Computed properties of TaVSi4 (C222)

This crystal was derived from TaVSi4 (P2) by rearranging the V and Ta atoms into a pattern of space group C222.

How was it computed?
The geometry is from LDA (420 eV cutoff) under symmetry constraints. Values from the machine-learned potential PET-OMat-S and r2SCAN follow a separate relaxation.

Computing times, on virtual CPUs of a shared Intel Xeon (Granite Rapids) server
Method | k-points | One run
LDA | 8×3×8 | 3.9 min on 1 CPU
r2SCAN | 8×3×8 | 2.1 min on 1 CPU
PET-OMat-S | n/a | under 1 s on 1 CPU
One run is the wall time to compute the 18-atom cell from scratch, at fixed geometry with those k-points, plus any analysis of its bands, orbitals and charges, which differs between methods.

The density of states is a broadened average over interpolated bands, and can be 20% or more from the value at the Fermi level itself. The k-mesh alone can make changes of about 3% in the density of states, so its trend here is hardly resolved.

Where are the atoms?
The crystal is orthorhombic (C222). Its primitive cell in extended XYZ format, in Å:
18
Lattice="0 -2.2868 4.0213 12.7946 0 0 0 4.626 -0.0259" pbc="T T T"
Si 0.998 -1.208 3.362
Si 7.396 -1.167 3.338
Si 3.214 -0.031 1.284
Si 9.446 0.015 1.274
Si 5.345 1.212 3.317
Si 11.578 1.18 3.353
Si 0.998 3.504 0.604
Si 7.396 3.463 0.627
Si 3.214 2.328 2.681
Si 9.446 2.281 2.691
Si 5.345 1.085 0.648
Si 11.578 1.116 0.612
V 9.49 0.005 3.993
V 5.302 3.461 1.97
V 7.396 1.148 1.983
Ta 11.619 3.461 1.97
Ta 0.998 1.148 1.983
Ta 3.172 0.005 3.993

What is known of its stability?
At 0 K, PET-OMat-S finds no imaginary vibration in a supercell of 72 atoms.

What does the calculation predict?
Property | Method and value
Formation energy (eV/atom) | LDA gives −0.552, PET-OMat-S gives −0.459, r2SCAN gives −0.439
Volume per atom (Å³) | LDA gives 13.18, PET-OMat-S gives 13.82, r2SCAN gives 13.52
Bulk modulus (GPa) | PET-OMat-S gives 178
Density of states within 0.4 eV of E_F (states/eV per atom) | LDA gives 0.38, r2SCAN gives 0.36

It has no band gap in LDA, and the states at the Fermi level are mainly V d and Ta d.